Relaxed structures: Ta2NbN3

A uniaxial stress strained Ta2NbN3 along [11-20]. Positive strain is tensile. The atoms and the rest of the lattice relaxed, so that the only stress is the imposed one.

Ta2NbN3 (P3), -0.8% uniaxial strain along [11-20], relaxed in r2SCAN (VASP):
12
Lattice="2.5873 4.5299 0 2.5873 -4.5298 0 0 0 -5.8268" pbc="T T T"
N 3.598 -2.742 -5.819
N 1.023 -1.78 -5.819
Nb 0.003 0 -5.816
N 3.134 -0.007 -5.819
Ta 2.589 -1.508 -4.375
Ta 2.589 1.508 -4.377
N 3.592 -2.753 -2.921
N 1.017 -1.769 -2.921
Ta 0.004 0 -2.926
N 3.147 -0.007 -2.921
Ta 2.589 -1.509 -1.451
Nb 2.588 1.509 -1.45

Ta2NbN3 (P3), -0.8% uniaxial strain along [11-20], relaxed in PBEsol (VASP):
12
Lattice="2.5736 4.5064 0 2.5735 -4.5063 0 0 0 -5.7922" pbc="T T T"
N 3.582 -2.726 -5.787
N 1.017 -1.775 -5.787
Nb 0.004 0 -5.784
N 3.114 -0.005 -5.787
Ta 2.575 1.5 -4.35
Ta 2.575 -1.5 -4.349
N 3.578 -2.734 -2.902
N 1.013 -1.767 -2.902
Ta 0.004 0 -2.905
N 3.124 -0.005 -2.901
Ta 2.575 -1.501 -1.443
Nb 2.575 1.501 -1.442

Ta2NbN3 (P3), -1.6% uniaxial strain along [11-20], relaxed in r2SCAN (VASP):
12
Lattice="2.5665 4.5425 0 2.5664 -4.5425 0 0 0 -5.8353" pbc="T T T"
N 3.568 -2.749 -5.827
N 1.013 -1.786 -5.828
Nb 0.007 0 -5.825
N 3.104 -0.007 -5.828
Ta 2.57 -1.511 -4.382
Ta 2.57 1.511 -4.383
N 3.563 -2.76 -2.925
N 1.007 -1.776 -2.925
Ta 0.008 0 -2.93
N 3.117 -0.007 -2.925
Ta 2.569 -1.512 -1.453
Nb 2.569 1.512 -1.453

Ta2NbN3 (P3), -1.6% uniaxial strain along [11-20], relaxed in PBEsol (VASP):
12
Lattice="2.5528 4.5195 0 2.5527 -4.5195 0 0 0 -5.8006" pbc="T T T"
N 3.552 -2.733 -5.795
N 1.007 -1.781 -5.795
Nb 0.007 0 -5.793
N 3.084 -0.005 -5.795
Ta 2.556 -1.503 -4.355
Ta 2.556 1.503 -4.356
N 3.548 -2.741 -2.906
N 1.003 -1.774 -2.905
Ta 0.009 0 -2.909
N 3.094 -0.005 -2.905
Ta 2.556 -1.503 -1.445
Nb 2.555 1.503 -1.444

Ta2NbN3 (P3), -2.4% uniaxial strain along [11-20], relaxed in r2SCAN (VASP):
12
Lattice="2.5456 4.5556 -0.0001 2.5455 -4.5555 0 0 0 -5.8442" pbc="T T T"
N 3.537 -2.756 -5.837
N 1.003 -1.793 -5.837
Nb 0.011 0 -5.834
N 3.075 -0.007 -5.837
Ta 2.551 -1.513 -4.388
Ta 2.55 1.514 -4.389
N 3.533 -2.766 -2.93
N 0.998 -1.782 -2.929
Ta 0.013 0 -2.934
N 3.087 -0.007 -2.929
Ta 2.55 -1.515 -1.455
Nb 2.549 1.515 -1.455

Ta2NbN3 (P3), -2.4% uniaxial strain along [11-20], relaxed in PBEsol (VASP):
12
Lattice="2.532 4.5329 -0.0001 2.532 -4.5329 0 0 0 -5.8094" pbc="T T T"
N 3.521 -2.74 -5.804
Nb 0.012 0 -5.802
N 3.055 -0.005 -5.804
N 3.529 2.745 -5.804
Ta 2.537 -1.505 -4.362
Ta 2.537 1.505 -4.363
N 3.518 -2.747 -2.91
Ta 0.013 0 -2.913
N 3.064 -0.005 -2.909
N 3.526 2.753 -2.91
Ta 2.537 -1.506 -1.447
Nb 2.536 1.506 -1.447

Ta2NbN3 (P3), -2.4% uniaxial strain along [11-20], other dimensions held, relaxed in r2SCAN (VASP):
12
Lattice="2.5456 4.5175 0 2.5456 -4.5175 0 0 0 -5.8191" pbc="T T T"
N 3.54 -2.731 -5.812
N 1.005 -1.78 -5.812
Nb 0.008 0 -5.81
N 3.074 -0.007 -5.813
Ta 2.549 -1.502 -4.369
Ta 2.549 1.502 -4.37
N 3.536 -2.741 -2.916
N 1 -1.771 -2.916
Ta 0.01 0 -2.92
N 3.086 -0.006 -2.916
Ta 2.549 -1.503 -1.449
Nb 2.548 1.503 -1.449

Ta2NbN3 (P3), -2.4% uniaxial strain along [11-20], other dimensions held, relaxed in PBEsol (VASP):
12
Lattice="2.532 4.4934 0 2.532 -4.4934 0 0 0 -5.7846" pbc="T T T"
N 3.524 -2.714 -5.78
N 1 -1.775 -5.78
Nb 0.009 0 -5.778
N 3.054 -0.005 -5.78
Ta 2.536 -1.493 -4.343
Ta 2.536 1.493 -4.344
N 3.521 -2.721 -2.897
N 0.996 -1.768 -2.897
Ta 0.01 0 -2.9
N 3.063 -0.005 -2.897
Ta 2.536 -1.494 -1.441
Nb 2.535 1.494 -1.441
